Computed properties of ScMoSnN (P-6m2)

ScMoSnN was modelled from ScTiSnN (P-6m2) by replacing Ti by Mo.

r2SCAN: meta-GGA DFT (our DFT code), gave the structure
PBEsol: plane-wave DFT (our DFT code), relaxed for itself

Computing times, on virtual CPUs of a shared AMD EPYC server
Method | k-points | One run
r2SCAN (our DFT code) | 13×13×3 | 53 s on 1 CPU
PBEsol (our DFT code) | 13×13×3 | 29 s on 1 CPU
rSCAN (VASP) | 13×13×3 | not given
HSE06 (our DFT code) | 11×11×3 | 47 s on 6 CPUs
HISS (our DFT code) | 11×11×3 | 47 s on 6 CPUs
PBEsol+DMFT (w2dynamics) | 16×16×4 | not given
One run is the wall time to compute the 8-atom cell from scratch, at fixed geometry with those k-points, plus any analysis of its bands, orbitals and charges, which differs between methods. DMFT's k-points and times are for primitive cells, which can have fewer atoms, and one run covers its bands and all the iterations of its loop.

The resistivity is only the part that phonons cause in a perfect, ordered crystal, by the Boltzmann equation with harmonic phonons and no thermal expansion. In tests, half of 74 compounds measured 1.1 to 2 times r2SCAN's value, or 1.2 to 2.1 times PBEsol's, in part from their defects. A quarter measured more, carbides often several times as much, and a few about a third less than was computed. The mean over directions is the inverse of the mean conductivity, and is near a polycrystal's value.

data_ScMoSnN
_symmetry_space_group_name_H-M 'P-6m2'
_symmetry_Int_Tables_number 187
_cell_length_a 3.223
_cell_length_b 3.223
_cell_length_c 13.798
_cell_angle_alpha 90
_cell_angle_beta 90
_cell_angle_gamma 120
loop_
_atom_site_label
_atom_site_fract_x
_atom_site_fract_y
_atom_site_fract_z
N1 0.3333 0.6667 0.2407
Sc1 0.6667 0.3333 0.3203
Mo1 0 0 0.1603
Sn1 0.6667 0.3333 0
Sn2 0 0 0.5

Formation energy (eV/atom): r2SCAN gives −0.776, PBEsol gives −0.843
Volume per atom (Å³): r2SCAN gives 15.52, PBEsol gives 15.15
Resistivity from phonons at 300 K (mean over directions), in μΩ cm: r2SCAN gives 34.3, PBEsol gives 28.0
Bulk modulus (GPa): PBEsol gives 152

It has no band gap in r2SCAN. It has none in HSE06 or HISS either. Dynamical mean-field theory (PBEsol+DMFT in w2dynamics; U = 3.7 eV and J = 0.53 eV on Mo d; a static U of 6 eV on N p) describes the paramagnet at 600 K. Such results depend on U and J, and some true Mott insulators stay metals. The paramagnet is a Fermi liquid. It has a mass enhancement of 1.1 and no large unscreened d moment.

At 0 K, r2SCAN finds no imaginary vibration in a supercell of 400 atoms, though the machine-learned potential SevenNet-0 finds a vibration that is very soft or unstable.